Relaxed structures: Cu2SiTe4

One point defect at a time was put into Cu2SiTe4: Si vacancy; Cu vacancy. The perfect cell has 35 atoms. Its lattice was held, and the atoms relaxed.

A neutral Si vacancy in Cu2SiTe4 (I-42m), 35-atom cell, relaxed in r2SCAN:
{"group": "I-4", "cell": {"a": 13.254, "c": 11.04}, "sites": [["Cu", "2c", 0, 0.5, 0.25], ["Cu", "2d", 0, 0.5, 0.75], ["Cu", "8g", 0.0968, 0.1952, 0.2554], ["Cu", "8g", 0.0986, 0.2001, 0.7478], ["Si", "8g", 0.1033, 0.6942, 0.4954], ["Te", "8g", 0.036, 0.8971, 0.1339], ["Te", "8g", 0.0408, 0.3468, 0.8825], ["Te", "8g", 0.0487, 0.8497, 0.6116], ["Te", "8g", 0.0533, 0.3503, 0.3751], ["Te", "8g", 0.2451, 0.7506, 0.8716]]}

A neutral Si vacancy in Cu2SiTe4 (I-42m), 35-atom cell, relaxed in PBEsol:
{"group": "I-4", "cell": {"a": 12.959, "c": 10.961}, "sites": [["Cu", "2c", 0, 0.5, 0.25], ["Cu", "2d", 0, 0.5, 0.75], ["Cu", "8g", 0.0952, 0.1963, 0.2534], ["Cu", "8g", 0.1008, 0.1994, 0.7489], ["Si", "8g", 0.1022, 0.6951, 0.4976], ["Te", "8g", 0.036, 0.3448, 0.884], ["Te", "8g", 0.0374, 0.8934, 0.1244], ["Te", "8g", 0.0463, 0.8566, 0.6126], ["Te", "8g", 0.0589, 0.3521, 0.379], ["Te", "8g", 0.2402, 0.7495, 0.876]]}

A neutral Cu vacancy in Cu2SiTe4 (I-42m), 35-atom cell, relaxed in r2SCAN:
{"group": "I-4", "cell": {"a": 13.254, "c": 11.04}, "sites": [["Cu", "2b", 0, 0, 0.5], ["Cu", "8g", 0.0999, 0.6999, 0.5003], ["Cu", "8g", 0.1006, 0.7014, 0.0036], ["Si", "2c", 0, 0.5, 0.25], ["Si", "8g", 0.1002, 0.1973, 0.7537], ["Te", "8g", 0.0463, 0.8566, 0.1179], ["Te", "8g", 0.0477, 0.3538, 0.8722], ["Te", "8g", 0.0515, 0.3437, 0.369], ["Te", "8g", 0.0546, 0.8518, 0.63], ["Te", "8g", 0.2471, 0.2493, 0.1297]]}

A neutral Cu vacancy in Cu2SiTe4 (I-42m), 35-atom cell, relaxed in PBEsol:
{"group": "I-4", "cell": {"a": 12.959, "c": 10.961}, "sites": [["Cu", "2b", 0, 0, 0.5], ["Cu", "8g", 0.099, 0.6997, 0.4997], ["Cu", "8g", 0.1015, 0.7021, 0.0023], ["Si", "2c", 0, 0.5, 0.25], ["Si", "8g", 0.0987, 0.1974, 0.7553], ["Te", "8g", 0.0427, 0.862, 0.1098], ["Te", "8g", 0.045, 0.3601, 0.87], ["Te", "8g", 0.0546, 0.3383, 0.3661], ["Te", "8g", 0.0607, 0.8536, 0.6326], ["Te", "8g", 0.2419, 0.249, 0.1343]]}
